Tetragonal HfZrMoCu from first principles

This crystal was derived from HfZrMoZn (P4mm) by replacing Zn by Cu.

Method
Our DFT code relaxed the cell in r2SCAN, with our DFT code's soft PAW datasets, plane waves to 500 eV, Gaussian smearing of 0.1 eV. A copy was also relaxed with the hybrid HSE06 (our DFT code).

Computing times, on virtual CPUs of a shared AMD EPYC server
Method | k-points | One run
r2SCAN (our DFT code) | 12×12×7 | 55 s on 1 CPU
SCAN (VASP) | 12×12×7 | not given
HSE06 (our DFT code) | 10×10×6 | 44 s on 6 CPUs
HISS (our DFT code) | 10×10×6 | 44 s on 6 CPUs
One run is the wall time to compute the 4-atom cell from scratch, at fixed geometry with those k-points, plus any analysis of its bands, orbitals and charges, which differs between methods.

The plasma energy is the unscreened one, from the bands' slopes on the Fermi surface, which was sampled on a fine grid of its own, and not on the k-mesh. It is not the plasmon's energy, which is shifted by transitions between bands. Among metals that have been measured, Drude fits to optical data mostly come within 10% of such values for simple and noble metals. They are up to about 40% lower for transition metals and their compounds, and lower still for strongly correlated ones. The mean over directions is a root mean square. Spin-orbit coupling can matter with Hf: in tests on metals with 5d elements, it lowered the plasma energy by 5% typically and 17% at most. The resistivity is only the part that phonons cause in a perfect, ordered crystal, by the Boltzmann equation with harmonic phonons and no thermal expansion. In tests, half of 74 compounds measured 1.1 to 2 times r2SCAN's value, or 1.2 to 2.1 times PBEsol's, in part from their defects. A quarter measured more, carbides often several times as much, and a few about a third less than was computed. Spin-orbit coupling is left out, and can matter with Hf: in tests with Ta, W, Re, Ir and Pt, leaving it out put the resistivity 4 to 36% low. The mean over directions is the inverse of the mean conductivity, and is near a polycrystal's value. HSE06 tends to make a metal's bands too wide and its moments too large, so a GGA is often nearer to measurement.

Properties
Method | Formation energy (eV/atom) | Volume per atom (Å³) | Resistivity from phonons at 300 K (mean over directions), in μΩ cm | Drude plasma energy (mean over directions), in eV
r2SCAN | −0.109 | 17.76 | 29.0 | 4.93
HSE06 | −0.075 | 18.01 | n/a | n/a

It has no band gap in r2SCAN. It has none in HSE06 or HISS either.

Stability
At 0 K, r2SCAN finds no imaginary vibration in a supercell of 128 atoms, though the machine-learned potential SevenNet-0 finds a vibration that is very soft or unstable.

Structure
{"space_group": "P4mm (No. 99)", "abc_angstrom": [3.35, 3.35, 6.33], "angles": [90, 90, 90], "sites": [["Cu", "1b", 0.5, 0.5, 0.744], ["Zr", "1a", 0, 0, 0.4853], ["Mo", "1b", 0.5, 0.5, 0.2369], ["Hf", "1a", 0, 0, 0.9925]]}